Relaxed structures: MgHgSe2

In MgHgSe2, a fraction x of the Se atoms was replaced by S. Every composition used one cell of 8 atoms with 4 of these sites, and the atoms and the lattice relaxed.

MgHgSe2 (Pmn21), relaxed in r2SCAN (VASP):
{"group": "Pmn2_1", "cell": {"a": 4.303, "b": 8.539, "c": 6.06}, "sites": [["Hg", "2a", 0, 0.6336, 0.9956], ["Mg", "2a", 0, 0.1222, 0.0006], ["Se", "2a", 0, 0.3691, 0.7581], ["Se", "2a", 0, 0.8871, 0.734]]}

MgHgSe2 (Pmn21), relaxed in PBEsol (VASP):
{"group": "Pmn2_1", "cell": {"a": 4.296, "b": 8.494, "c": 6.03}, "sites": [["Hg", "2a", 0, 0.6343, 0.9973], ["Mg", "2a", 0, 0.1238, 0.0003], ["Se", "2a", 0, 0.3718, 0.7555], ["Se", "2a", 0, 0.8859, 0.7352]]}

MgHgSe2 (Pmn21), relaxed in mBEEF (VASP):
{"group": "Pmn2_1", "cell": {"a": 4.303, "b": 8.529, "c": 6.056}, "sites": [["Hg", "2a", 0, 0.6353, 0.9978], ["Mg", "2a", 0, 0.1232, 0.9993], ["Se", "2a", 0, 0.3709, 0.7571], ["Se", "2a", 0, 0.8865, 0.7341]]}

MgHgSe2 (Pmn21), relaxed in WC (SIESTA):
{"group": "Pmn2_1", "cell": {"a": 4.329, "b": 8.44, "c": 5.893}, "sites": [["Hg", "2a", 0, 0.6622, 0.0196], ["Mg", "2a", 0, 0.1385, 0.9887], ["Se", "2a", 0, 0.3926, 0.7554], ["Se", "2a", 0, 0.8937, 0.7245]]}

Mg2Hg2Se3S (Pm), relaxed in r2SCAN (VASP):
{"group": "Pm", "cell": {"a": 5.996, "b": 4.258, "c": 8.438, "beta": 90.09}, "sites": [["Hg", "1a", 0.9902, 0, 0.3737], ["Hg", "1b", 0.5127, 0.5, 0.6353], ["Mg", "1a", 0.9936, 0, 0.8679], ["Mg", "1b", 0.4959, 0.5, 0.1223], ["S", "1a", 0.7577, 0, 0.6316], ["Se", "1a", 0.7349, 0, 0.1129], ["Se", "1b", 0.2329, 0.5, 0.8821], ["Se", "1b", 0.2587, 0.5, 0.3743]]}

Mg2Hg2Se3S (Pm), relaxed in PBEsol (VASP):
{"group": "Pm", "cell": {"a": 5.965, "b": 4.246, "c": 8.399, "beta": 90.06}, "sites": [["Hg", "1a", 0.9916, 0, 0.3735], ["Hg", "1b", 0.5146, 0.5, 0.6359], ["Mg", "1a", 0.9928, 0, 0.8658], ["Mg", "1b", 0.4954, 0.5, 0.1239], ["S", "1a", 0.7547, 0, 0.6287], ["Se", "1a", 0.7368, 0, 0.1141], ["Se", "1b", 0.2343, 0.5, 0.881], ["Se", "1b", 0.2564, 0.5, 0.3771]]}

Mg2Hg2Se3S (Pm), relaxed in mBEEF (VASP):
{"group": "Pm", "cell": {"a": 5.995, "b": 4.258, "c": 8.436, "beta": 90.01}, "sites": [["Hg", "1a", 0.9926, 0, 0.3711], ["Hg", "1b", 0.5106, 0.5, 0.6363], ["Mg", "1a", 0.9929, 0, 0.8668], ["Mg", "1b", 0.4959, 0.5, 0.1233], ["S", "1a", 0.7577, 0, 0.6307], ["Se", "1a", 0.7355, 0, 0.1135], ["Se", "1b", 0.2338, 0.5, 0.8826], ["Se", "1b", 0.2577, 0.5, 0.3755]]}

Mg2Hg2SeS3 (Pm), relaxed in r2SCAN (VASP):
{"group": "Pm", "cell": {"a": 5.861, "b": 4.16, "c": 8.246, "beta": 90.11}, "sites": [["Hg", "1a", 0.9967, 0, 0.3652], ["Hg", "1b", 0.5006, 0.5, 0.6287], ["Mg", "1a", 0.0196, 0, 0.8763], ["Mg", "1b", 0.4913, 0.5, 0.1304], ["S", "1a", 0.241, 0, 0.6258], ["S", "1a", 0.2671, 0, 0.1173], ["S", "1b", 0.7399, 0.5, 0.3676], ["Se", "1b", 0.7672, 0.5, 0.8886]]}

Mg2Hg2SeS3 (Pm), relaxed in PBEsol (VASP):
{"group": "Pm", "cell": {"a": 5.827, "b": 4.149, "c": 8.202, "beta": 90.1}, "sites": [["Hg", "1a", 0.9951, 0, 0.3641], ["Hg", "1b", 0.4983, 0.5, 0.629], ["Mg", "1a", 0.0207, 0, 0.8746], ["Mg", "1b", 0.4914, 0.5, 0.1327], ["S", "1a", 0.2435, 0, 0.6227], ["S", "1a", 0.2658, 0, 0.1187], ["S", "1b", 0.7428, 0.5, 0.3704], ["Se", "1b", 0.7657, 0.5, 0.8878]]}

Mg2Hg2SeS3 (Pm), relaxed in mBEEF (VASP):
{"group": "Pm", "cell": {"a": 5.863, "b": 4.159, "c": 8.249, "beta": 90.07}, "sites": [["Hg", "1a", 0.9962, 0, 0.3663], ["Hg", "1b", 0.502, 0.5, 0.6303], ["Mg", "1a", 0.0199, 0, 0.8757], ["Mg", "1b", 0.491, 0.5, 0.1303], ["S", "1a", 0.2419, 0, 0.6255], ["S", "1a", 0.266, 0, 0.117], ["S", "1b", 0.7399, 0.5, 0.3673], ["Se", "1b", 0.7665, 0.5, 0.8876]]}

MgHgS2 (Pmn21), relaxed in r2SCAN (VASP):
{"group": "Pmn2_1", "cell": {"a": 4.105, "b": 8.159, "c": 5.79}, "sites": [["Hg", "2a", 0, 0.6345, 0.9941], ["Mg", "2a", 0, 0.1215, 0.0007], ["S", "2a", 0, 0.3675, 0.7609], ["S", "2a", 0, 0.8887, 0.7326]]}

MgHgS2 (Pmn21), relaxed in PBEsol (VASP):
{"group": "Pmn2_1", "cell": {"a": 4.098, "b": 8.104, "c": 5.759}, "sites": [["Hg", "2a", 0, 0.6358, 0.9966], ["Mg", "2a", 0, 0.1233, 0.0004], ["S", "2a", 0, 0.3705, 0.7581], ["S", "2a", 0, 0.8877, 0.7333]]}

MgHgS2 (Pmn21), relaxed in mBEEF (VASP):
{"group": "Pmn2_1", "cell": {"a": 4.108, "b": 8.158, "c": 5.792}, "sites": [["Hg", "2a", 0, 0.6332, 0.9951], ["Mg", "2a", 0, 0.1209, 0.0004], ["S", "2a", 0, 0.3673, 0.7598], ["S", "2a", 0, 0.8876, 0.733]]}

MgHgS2 (Pmn21), relaxed in WC (SIESTA):
{"group": "Pmn2_1", "cell": {"a": 4.144, "b": 8.036, "c": 5.682}, "sites": [["Hg", "2a", 0, 0.6566, 0.0109], ["Mg", "2a", 0, 0.1368, 0.9967], ["S", "2a", 0, 0.3861, 0.7542], ["S", "2a", 0, 0.8956, 0.7264]]}
